Relaxed structures: NaLiMn2S4

Biaxial strain was applied to NaLiMn2S4 in the (001) plane. Positive strain is tensile. Indices refer to the conventional cell of the ordered crystal (Pmm2). The atoms and the rest of the lattice relaxed, so that the only stress is the imposed one.

NaLiMn2S4 (Pmm2), -0.5% biaxial strain in the (001) plane, spin-polarized, not the ground state, relaxed in PBE (GPAW):
{"group": "Pmm2", "cell": {"a": 3.462, "b": 5.268, "c": 7.68}, "sites": [["Li", "1d", 0.5, 0.5, 0.8761], ["Mn", "1a", 0, 0, 0.6266], ["Mn", "1d", 0.5, 0.5, 0.3745], ["Na", "1a", 0, 0, 0.1171], ["S", "1b", 0, 0.5, 0.1576], ["S", "1b", 0, 0.5, 0.6004], ["S", "1c", 0.5, 0, 0.4151], ["S", "1c", 0.5, 0, 0.8326]]}

NaLiMn2S4 (Pmm2), +0.5% biaxial strain in the (001) plane, spin-polarized, not the ground state, relaxed in PBE (GPAW):
{"group": "Pmm2", "cell": {"a": 3.497, "b": 5.32, "c": 7.623}, "sites": [["Li", "1d", 0.5, 0.5, 0.8752], ["Mn", "1a", 0, 0, 0.6269], ["Mn", "1d", 0.5, 0.5, 0.3741], ["Na", "1a", 0, 0, 0.1185], ["S", "1b", 0, 0.5, 0.1574], ["S", "1b", 0, 0.5, 0.5993], ["S", "1c", 0.5, 0, 0.4152], ["S", "1c", 0.5, 0, 0.8333]]}

NaLiMn2S4 (Pmm2), +1% biaxial strain in the (001) plane, spin-polarized, not the ground state, relaxed in PBE (GPAW):
{"group": "Pmm2", "cell": {"a": 3.514, "b": 5.347, "c": 7.594}, "sites": [["Li", "1d", 0.5, 0.5, 0.8748], ["Mn", "1a", 0, 0, 0.6269], ["Mn", "1d", 0.5, 0.5, 0.3741], ["Na", "1a", 0, 0, 0.1191], ["S", "1b", 0, 0.5, 0.1574], ["S", "1b", 0, 0.5, 0.599], ["S", "1c", 0.5, 0, 0.4153], ["S", "1c", 0.5, 0, 0.8335]]}

NaLiMn2S4 (Pmm2), +1% biaxial strain in the (001) plane, other dimensions held, spin-polarized, not the ground state, relaxed in PBE (GPAW):
{"group": "Pmm2", "cell": {"a": 3.514, "b": 5.347, "c": 7.652}, "sites": [["Li", "1d", 0.5, 0.5, 0.873], ["Mn", "1a", 0, 0, 0.6269], ["Mn", "1d", 0.5, 0.5, 0.3746], ["Na", "1a", 0, 0, 0.1189], ["S", "1b", 0, 0.5, 0.1593], ["S", "1b", 0, 0.5, 0.5982], ["S", "1c", 0.5, 0, 0.4163], ["S", "1c", 0.5, 0, 0.8328]]}
